Relaxed structures: TiMo2SiN2

In TiMo2SiN2, every Ti atom was replaced by Nb or Ru. Each began in the structure of TiMo2SiN2, and the atoms and the lattice relaxed within its symmetry.

TiMo2SiN2 (P4mm), unstable to distortion according to a learned potential, relaxed in TM (VASP):
{"group": "P4mm", "cell": {"a": 2.856, "c": 8.785}, "sites": [["Mo", "1a", 0, 0, 0.8052], ["Mo", "1b", 0.5, 0.5, 0.1597], ["N", "1a", 0, 0, 0.1417], ["N", "1b", 0.5, 0.5, 0.9061], ["Si", "1b", 0.5, 0.5, 0.5943], ["Ti", "1a", 0, 0, 0.3931]]}

NbMo2SiN2 (P4mm), unstable to distortion according to a learned potential, relaxed in PBEsol (Quantum ESPRESSO):
{"group": "P4mm", "cell": {"a": 2.868, "c": 8.74}, "sites": [["Mo", "1a", 0, 0, 0.8104], ["Mo", "1b", 0.5, 0.5, 0.1555], ["N", "1a", 0, 0, 0.1398], ["N", "1b", 0.5, 0.5, 0.9047], ["Nb", "1a", 0, 0, 0.3902], ["Si", "1b", 0.5, 0.5, 0.5994]]}

NbMo2SiN2 (P4mm), unstable to distortion according to a learned potential, relaxed in TM (VASP):
{"group": "P4mm", "cell": {"a": 2.886, "c": 8.748}, "sites": [["Mo", "1a", 0, 0, 0.8078], ["Mo", "1b", 0.5, 0.5, 0.1586], ["N", "1a", 0, 0, 0.1376], ["N", "1b", 0.5, 0.5, 0.9052], ["Nb", "1a", 0, 0, 0.3919], ["Si", "1b", 0.5, 0.5, 0.5989]]}

RuMo2SiN2 (P4mm), relaxed in PBEsol (Quantum ESPRESSO):
{"group": "P4mm", "cell": {"a": 2.878, "c": 8.112}, "sites": [["Mo", "1a", 0, 0, 0.7913], ["Mo", "1b", 0.5, 0.5, 0.1621], ["N", "1a", 0, 0, 0.1535], ["N", "1b", 0.5, 0.5, 0.9057], ["Ru", "1a", 0, 0, 0.4095], ["Si", "1b", 0.5, 0.5, 0.5779]]}

RuMo2SiN2 (P4mm), relaxed in TM (VASP):
{"group": "P4mm", "cell": {"a": 2.896, "c": 8.117}, "sites": [["Mo", "1a", 0, 0, 0.7894], ["Mo", "1b", 0.5, 0.5, 0.1654], ["N", "1a", 0, 0, 0.1494], ["N", "1b", 0.5, 0.5, 0.9069], ["Ru", "1a", 0, 0, 0.4103], ["Si", "1b", 0.5, 0.5, 0.5786]]}
